Monoclinic RhCoNi2Cu2 from first principles

This crystal was built from RhCo3Ag2 (Cm; itself made from Co by substitution) by replacing 66.7% of the Co by Ni in an ordered pattern, then replacing Ag by Cu.

The DFT code relaxed the cell in PBEsol, with the DFT code's soft PAW datasets, plane waves to 420 eV, Gaussian smearing of 0.1 eV. That geometry also served for the hybrid HSE06. A copy was also relaxed with the machine-learned potential MACE-MPA-0 and r2SCAN.

Computing times, on virtual CPUs of a shared AMD EPYC server
Method | k-points | One run
PBEsol | 13×7×6 | 1.9 min on 2 CPUs
r2SCAN | 13×7×6 | 2 min on 2 CPUs
HSE06 | 11×6×5 | 3.3 min on 8 CPUs
HISS | 11×6×5 | 3.4 min on 8 CPUs
MACE-MPA-0 | n/a | under 1 s on 1 CPU
PBEsol+DMFT (w2dynamics) | 14×14×6 | not given
One run is the wall time to compute the 6-atom cell from scratch, at fixed geometry with those k-points, plus any analysis of its bands, orbitals and charges, which differs between methods. DMFT's k-points and times are for primitive cells, which can have fewer atoms, and one run covers its bands and all the iterations of its loop.

HSE06 tends to make a metal's bands too wide and its moments too large, so a GGA is often nearer to measurement. The density of states is a broadened average over interpolated bands, and can be 20% or more from the value at the Fermi level itself. Bulk RhCoNi2Cu2 was computed with parallel spins. At its relaxed geometry under PBEsol, the lower of two antiparallel starts ends within 15 meV per magnetic atom, so the true order is left open.

The crystal is monoclinic (Cm). Its primitive cell in extended XYZ format, in Å:
6
Lattice="0.0001 -2.5396 0 4.624 1.2695 -0.0131 -1.576 0.0002 5.8003" pbc="T T T"
Ni 2.603 -1.27 2.757
Ni 1.499 -1.27 4.992
Co -1.048 -1.27 4.657
Rh 0.458 0 3.1
Cu 4.045 0 1.083
Cu 1.589 0 0.772

At 0 K, MACE-MPA-0 finds no imaginary vibration in a supercell of 48 atoms. In PBEsol it is unstable against its elements.

Property | Method and value
Formation energy (eV/atom) | PBEsol gives 0.079, MACE-MPA-0 gives 0.061
Spin moment per atom (μB) | PBEsol gives 0.52, HSE06 gives 0.77, r2SCAN gives 0.68
Volume per atom (Å³) | PBEsol gives 11.34, MACE-MPA-0 gives 11.99
Bulk modulus (GPa) | MACE-MPA-0 gives 175
Density of states at E_F (states/eV per atom) | PBEsol gives 1.10, HSE06 gives 0.35, r2SCAN gives 0.84

It has no band gap in PBEsol, and the states at the Fermi level are mainly Ni d, Co d and Rh d. It has none in HSE06 or HISS either. Dynamical mean-field theory (PBEsol+DMFT in w2dynamics; U = 7.3 eV and J = 0.88 eV on Co d; U = 8.5 eV and J = 0.93 eV on Ni d; U = 4.5 eV and J = 0.67 eV on Rh d) describes the paramagnet at 600 K. Such results depend on U and J. The paramagnet is a metal whose quasiparticles are damped, so its mass enhancement is rough. It has a mass enhancement of 2.3 and unscreened d moments of up to 1.2 μB.